Crystal record: CrRu8 (I4/mmm)

CrRu8 was modelled from CrNi8 (I4/mmm) by replacing Ni by Ru.

How was it computed?
Structure relaxed by r2SCAN in the program VASP. Relaxed separately: PBEsol (VASP), the machine-learned potential PET-OMat-S and GAM (VASP).

Computing times, on virtual CPUs of a shared Intel Xeon server
Method | k-points | One run
r2SCAN (VASP) | 10×10×10 | not given
r2SCAN (GPAW) | 10×10×10 | 17 min on 8 CPUs
PBEsol (VASP) | 10×10×10 | not given
GAM (VASP) | 10×10×10 | not given
PET-OMat-S | n/a | under 1 s on 1 CPU
One run is the wall time to compute the 9-atom cell from scratch, at fixed geometry with those k-points, plus any analysis of its bands, orbitals and charges, which differs between methods.

The properties listed below are for a state with no moment on Cr. GAM is a nonseparable gradient functional of the Minnesota family, made for molecules, including those with transition metals. The density of states is a broadened average over interpolated bands, and can be 20% or more from the value at the Fermi level itself.

Where are the atoms?
The crystal is tetragonal, I4/mmm (No. 139), with a = 8.004 Å, c = 3.767 Å. Its sites are Cr 2a (0, 0, 0); Ru 8h (0.335, 0.335, 0), 8i (0, 0.331, 0).

What does the calculation predict?
Property | r2SCAN | PBEsol | PET-OMat-S | GAM
Formation energy (eV/atom) | 0.164 | 0.122 | 0.126 | 0.138
Volume per atom (Å³) | 13.41 | 13.18 | 13.63 | 13.54
Bulk modulus (GPa) | n/a | n/a | 272 | n/a
Density of states at E_F (states/eV per atom) | 1.14 | 1.16 | n/a | 1.29

It has no band gap in r2SCAN, and the states at the Fermi level are mainly Ru d.

What is known of its stability?
At 0 K, PET-OMat-S finds no imaginary vibration in a supercell of 72 atoms. In r2SCAN it is unstable against its elements.